Relaxed structures: Ba2CaS3

In Ba2CaS3, one S atom in 12 (next to 3 Ba and 3 Ca) was replaced by P, As or Sb. All runs used one cell of 24 atoms, in which the atoms and the lattice relaxed.

P substituting for S (next to 3 Ba and 3 Ca) in Ba2CaS3 (P-3m1), 1 in 12, spin-polarized, relaxed in r2SCAN (VASP):
{"group": "P3m1", "cell": {"a": 8.789, "c": 10.702}, "sites": [["Ba", "1a", 0, 0, 0.32], ["Ba", "1c", "2/3", "1/3", 0.6767], ["Ba", "3d", 0.0008, 0.5004, 0.3221], ["Ba", "3d", 0.1678, 0.3356, 0.6786], ["Ca", "1b", "1/3", "2/3", 0.9997], ["Ca", "3d", 0.3429, 0.1715, 0.9991], ["P", "1a", 0, 0, 0.8629], ["S", "1b", "1/3", "2/3", 0.5007], ["S", "1c", "2/3", "1/3", 0.146], ["S", "3d", 0.1666, 0.3331, 0.1431], ["S", "3d", 0.3326, 0.1663, 0.4994], ["S", "3d", 0.5003, 0.0006, 0.8556]]}

P substituting for S (next to 3 Ba and 3 Ca) in Ba2CaS3 (P-3m1), 1 in 12, spin-polarized, relaxed in PBEsol (Quantum ESPRESSO):
{"group": "P3m1", "cell": {"a": 8.683, "c": 10.556}, "sites": [["Ba", "1a", 0, 0, 0.3188], ["Ba", "1c", "2/3", "1/3", 0.6767], ["Ba", "3d", 0.0012, 0.5006, 0.3219], ["Ba", "3d", 0.1671, 0.3341, 0.6796], ["Ca", "1b", "1/3", "2/3", 0.9989], ["Ca", "3d", 0.3435, 0.1717, 0.9992], ["P", "1a", 0, 0, 0.8661], ["S", "1b", "1/3", "2/3", 0.5019], ["S", "1c", "2/3", "1/3", 0.146], ["S", "3d", 0.1667, 0.3334, 0.1418], ["S", "3d", 0.3326, 0.1663, 0.4986], ["S", "3d", 0.5004, 0.0008, 0.8561]]}

As substituting for S (next to 3 Ba and 3 Ca) in Ba2CaS3 (P-3m1), 1 in 12, spin-polarized, relaxed in r2SCAN (VASP):
{"group": "P3m1", "cell": {"a": 8.81, "c": 10.715}, "sites": [["As", "1a", 0, 0, 0.8638], ["Ba", "1a", 0, 0, 0.3196], ["Ba", "1c", "2/3", "1/3", 0.6766], ["Ba", "3d", 0.0009, 0.5005, 0.3222], ["Ba", "3d", 0.1688, 0.3376, 0.6772], ["Ca", "1b", "1/3", "2/3", 0.9999], ["Ca", "3d", 0.3467, 0.1733, 0], ["S", "1b", "1/3", "2/3", 0.4994], ["S", "1c", "2/3", "1/3", 0.1468], ["S", "3d", 0.1668, 0.3336, 0.1437], ["S", "3d", 0.3328, 0.1664, 0.4992], ["S", "3d", 0.5003, 0.0007, 0.8556]]}

As substituting for S (next to 3 Ba and 3 Ca) in Ba2CaS3 (P-3m1), 1 in 12, spin-polarized, relaxed in PBEsol (Quantum ESPRESSO):
{"group": "P3m1", "cell": {"a": 8.701, "c": 10.572}, "sites": [["As", "1a", 0, 0, 0.8667], ["Ba", "1a", 0, 0, 0.3184], ["Ba", "1c", "2/3", "1/3", 0.6767], ["Ba", "3d", 0.0013, 0.5006, 0.322], ["Ba", "3d", 0.1682, 0.3365, 0.6778], ["Ca", "1b", "1/3", "2/3", 0.9993], ["Ca", "3d", 0.3475, 0.1738, 0.0004], ["S", "1b", "1/3", "2/3", 0.5002], ["S", "1c", "2/3", "1/3", 0.147], ["S", "3d", 0.167, 0.3339, 0.1424], ["S", "3d", 0.3328, 0.1664, 0.4985], ["S", "3d", 0.5004, 0.0009, 0.8562]]}

Sb substituting for S (next to 3 Ba and 3 Ca) in Ba2CaS3 (P-3m1), 1 in 12, spin-polarized, relaxed in r2SCAN (VASP):
{"group": "P3m1", "cell": {"a": 8.872, "c": 10.753}, "sites": [["Ba", "1a", 0, 0, 0.3182], ["Ba", "1c", "2/3", "1/3", 0.676], ["Ba", "3d", 0.0014, 0.5007, 0.3225], ["Ba", "3d", 0.1714, 0.3429, 0.673], ["Ca", "1b", "1/3", "2/3", 0.0007], ["Ca", "3d", 0.3573, 0.1787, 0.0023], ["S", "1b", "1/3", "2/3", 0.4961], ["S", "1c", "2/3", "1/3", 0.1498], ["S", "3d", 0.1678, 0.3355, 0.1455], ["S", "3d", 0.3331, 0.1666, 0.4986], ["S", "3d", 0.5006, 0.0012, 0.8555], ["Sb", "1a", 0, 0, 0.8671]]}

Sb substituting for S (next to 3 Ba and 3 Ca) in Ba2CaS3 (P-3m1), 1 in 12, spin-polarized, relaxed in PBEsol (Quantum ESPRESSO):
{"group": "P3m1", "cell": {"a": 8.761, "c": 10.6}, "sites": [["Ba", "1a", 0, 0, 0.3171], ["Ba", "1c", "2/3", "1/3", 0.6761], ["Ba", "3d", 0.0016, 0.5008, 0.3223], ["Ba", "3d", 0.171, 0.3421, 0.6735], ["Ca", "1b", "1/3", "2/3", 0.0001], ["Ca", "3d", 0.3581, 0.179, 0.0027], ["S", "1b", "1/3", "2/3", 0.4963], ["S", "1c", "2/3", "1/3", 0.1502], ["S", "3d", 0.1677, 0.3354, 0.144], ["S", "3d", 0.3328, 0.1664, 0.4983], ["S", "3d", 0.5006, 0.0013, 0.8561], ["Sb", "1a", 0, 0, 0.8693]]}
